In5P2AsSb2 (I-4m2)

The starting structure is that of InP (F-43m), with 2/5 of the P replaced by Sb and 1/5 of the P replaced by As in one ordered arrangement.

How was it computed?
Our DFT code relaxed the cell in r2SCAN, with our DFT code's soft PAW datasets, plane waves to 500 eV, Gaussian smearing of 0.02 eV. A copy was also relaxed with the hybrid HSE06 (our DFT code) and PBEsol (our DFT code).

Computing times, on virtual CPUs of a shared AMD EPYC server
Method | k-points | One run
r2SCAN (our DFT code) | 6×6×6 | 88 s on 1 CPU
r2SCAN (VASP) | 6×6×6 | not given
PBEsol (our DFT code) | 6×6×6 | 50 s on 1 CPU
r2SCAN+SOC (our DFT code) | 6×6×6 | 97 s on 2 CPUs
SCAN0 (VASP) | 4×4×4 | not given
HSE06 (our DFT code) | 4×4×4 | 62 s on 4 CPUs
One run is the wall time to compute the 10-atom cell from scratch, at fixed geometry with those k-points, plus any analysis of its bands, orbitals and charges, which differs between methods. Semilocal runs correct the energies, forces and stresses of HSE06 (our DFT code) for a coarse k-mesh, and a single run's time leaves them out.

Spin-orbit coupling is left out of the properties listed below, though the crystal holds Sb. The formation energy's elemental references include orthorhombic P. The HSE06 k-mesh is coarse, which can put its gap about 0.1 eV off.

Where are the atoms?
data_In5P2AsSb2
_symmetry_space_group_name_H-M 'I-4m2'
_symmetry_Int_Tables_number 119
_cell_length_a 4.394
_cell_length_b 4.394
_cell_length_c 30.933
_cell_angle_alpha 90
_cell_angle_beta 90
_cell_angle_gamma 90
loop_
_atom_site_label
_atom_site_fract_x
_atom_site_fract_y
_atom_site_fract_z
P1 0.5 0 0.1566
As1 0 0.5 0.25
In1 0 0 0.1112
In2 0 0 0.2982
In3 0 0 0.5
Sb1 0 0.5 0.0555

What does the calculation predict?
Property | Method and value
Band gap (eV) | r2SCAN gives 0.10, HSE06 gives 0.38, PBEsol gives 0.00
Formation energy (eV/atom) | r2SCAN gives −0.287, HSE06 gives −0.259, PBEsol gives −0.115
Volume per atom (Å³) | r2SCAN gives 29.86, HSE06 gives 29.77, PBEsol gives 29.43
Bulk modulus (GPa) | PBEsol gives 53

The r2SCAN gap is so narrow that the bands may be crossed or inverted. SCAN0 typically makes a semiconductor's gap 0.7 eV too wide. The hybrid SCAN0 in the program VASP disagrees on the band gap, giving 0.98 eV.

What is known of its stability?
At 0 K, r2SCAN finds no imaginary vibration at the zone centre.